Computed properties of AuCuSn8 (C222)

The starting structure is that of AuSn4 (Aea2), with half of the Au replaced by Cu in one ordered arrangement.

Method
The DFT code relaxed the cell in PBE, with the DFT code's soft PAW datasets, plane waves to 420 eV, Gaussian smearing of 0.1 eV. A copy was also relaxed with the machine-learned potential MACE-MPA-0.

Computing times, on virtual CPUs of a shared Intel Xeon (Granite Rapids) server
Method | k-points | One run
PBE | 5×5×5 | 1.7 min on 2 CPUs
r2SCAN | 5×5×5 | 96 s on 1 CPU
MACE-MPA-0 | n/a | under 1 s on 1 CPU
One run is the wall time to compute the 10-atom cell from scratch, at fixed geometry with those k-points, plus any analysis of its bands, orbitals and charges, which differs between methods.

The density of states is a broadened average over interpolated bands, and can be 20% or more from the value at the Fermi level itself. PBE: This metal's shear constants change too much with the k-mesh or smearing to give.

Properties
Property | PBE | MACE-MPA-0
Formation energy (eV/atom) | −0.026 | −0.023
Volume per atom (Å³) | 25.49 | 25.43
Bulk modulus (GPa) | 51 | n/a
Density of states at E_F (states/eV per atom) | 0.45 | n/a
Highest phonon at Γ (cm⁻¹) | 145 | 130

It has no band gap in PBE.

Stability
At 0 K, MACE-MPA-0 finds almost no stiffness against one strain.

Structure
The crystal is orthorhombic (C222). Its primitive cell in fractional coordinates:
a, b, c = 6.74, 6.74, 6.535 Å; α, β, γ = 90°, 90°, 120.84°
Cu 0.008 0.992 0
Sn 0.5562 0.7919 0.8405
Sn 0.2081 0.4438 0.1595
Sn 0.0395 0.279 0.6758
Sn 0.721 0.9605 0.3242
Sn 0.9766 0.7049 0.6758
Sn 0.2951 0.0234 0.3242
Sn 0.4598 0.1921 0.8405
Sn 0.8079 0.5402 0.1595
Au 0.508 0.492 0.5